Relaxed structures: Zr2Ni4GaSb

One point defect at a time was put into Zr2Ni4GaSb: Ga vacancy; Sb vacancy. The perfect cell has 32 atoms. Its lattice was held, and the atoms relaxed.

Zr2Ni4GaSb (P-3m1), relaxed in r2SCAN+rVV10:
{"group": "P-3m1", "cell": {"a": 4.122, "c": 8.143}, "sites": [["Ga", "1a", 0, 0, 0], ["Ni", "2d", "1/3", "2/3", 0.5991], ["Ni", "2d", "1/3", "2/3", 0.9191], ["Sb", "1b", 0, 0, 0.5], ["Zr", "2d", "1/3", "2/3", 0.2405]]}

A neutral Ga vacancy in Zr2Ni4GaSb (P-3m1), 32-atom cell, relaxed in r2SCAN:
{"group": "P-3m1", "cell": {"a": 8.267, "c": 8.176}, "sites": [["Ga", "3e", 0, 0.5, 0], ["Ni", "2d", "1/3", "2/3", 0.0851], ["Ni", "2d", "1/3", "2/3", 0.4038], ["Ni", "6i", 0.1667, 0.3334, 0.6015], ["Ni", "6i", 0.1668, 0.3336, 0.9202], ["Sb", "1b", 0, 0, 0.5], ["Sb", "3f", 0, 0.5, 0.5], ["Zr", "2d", "1/3", "2/3", 0.7645], ["Zr", "6i", 0.1654, 0.3309, 0.239]]}

A neutral Ga vacancy in Zr2Ni4GaSb (P-3m1), 32-atom cell, relaxed in PBEsol:
{"group": "P-3m1", "cell": {"a": 8.242, "c": 8.083}, "sites": [["Ga", "3e", 0, 0.5, 0], ["Ni", "2d", "1/3", "2/3", 0.0858], ["Ni", "2d", "1/3", "2/3", 0.4045], ["Ni", "6i", 0.1663, 0.3326, 0.9193], ["Ni", "6i", 0.1668, 0.3336, 0.6007], ["Sb", "1b", 0, 0, 0.5], ["Sb", "3f", 0, 0.5, 0.5], ["Zr", "2d", "1/3", "2/3", 0.7641], ["Zr", "6i", 0.1652, 0.3305, 0.2396]]}

A neutral Sb vacancy in Zr2Ni4GaSb (P-3m1), 32-atom cell, relaxed in r2SCAN:
{"group": "P-3m1", "cell": {"a": 8.267, "c": 8.176}, "sites": [["Ga", "1a", 0, 0, 0], ["Ga", "3e", 0, 0.5, 0], ["Ni", "2d", "1/3", "2/3", 0.0755], ["Ni", "2d", "1/3", "2/3", 0.3916], ["Ni", "6i", 0.1581, 0.3163, 0.5905], ["Ni", "6i", 0.1669, 0.3338, 0.9166], ["Sb", "3f", 0, 0.5, 0.5], ["Zr", "2d", "1/3", "2/3", 0.7524], ["Zr", "6i", 0.1632, 0.3265, 0.2437]]}

A neutral Sb vacancy in Zr2Ni4GaSb (P-3m1), 32-atom cell, relaxed in PBEsol:
{"group": "P-3m1", "cell": {"a": 8.242, "c": 8.083}, "sites": [["Ga", "1a", 0, 0, 0], ["Ga", "3e", 0, 0.5, 0], ["Ni", "2d", "1/3", "2/3", 0.0754], ["Ni", "2d", "1/3", "2/3", 0.3913], ["Ni", "6i", 0.1573, 0.3145, 0.5905], ["Ni", "6i", 0.167, 0.334, 0.9158], ["Sb", "3f", 0, 0.5, 0.5], ["Zr", "2d", "1/3", "2/3", 0.751], ["Zr", "6i", 0.1633, 0.3265, 0.2441]]}

A neutral Sb vacancy in Zr2Ni4GaSb (P-3m1), 32-atom cell, relaxed in r2SCAN+rVV10:
{"group": "P-3m1", "cell": {"a": 8.244, "c": 8.143}, "sites": [["Ga", "1a", 0, 0, 0], ["Ga", "3e", 0, 0.5, 0], ["Ni", "2d", "1/3", "2/3", 0.0757], ["Ni", "2d", "1/3", "2/3", 0.392], ["Ni", "6i", 0.1578, 0.3157, 0.5902], ["Ni", "6i", 0.1669, 0.3339, 0.9165], ["Sb", "3f", 0, 0.5, 0.5], ["Zr", "2d", "1/3", "2/3", 0.7521], ["Zr", "6i", 0.1631, 0.3263, 0.2439]]}
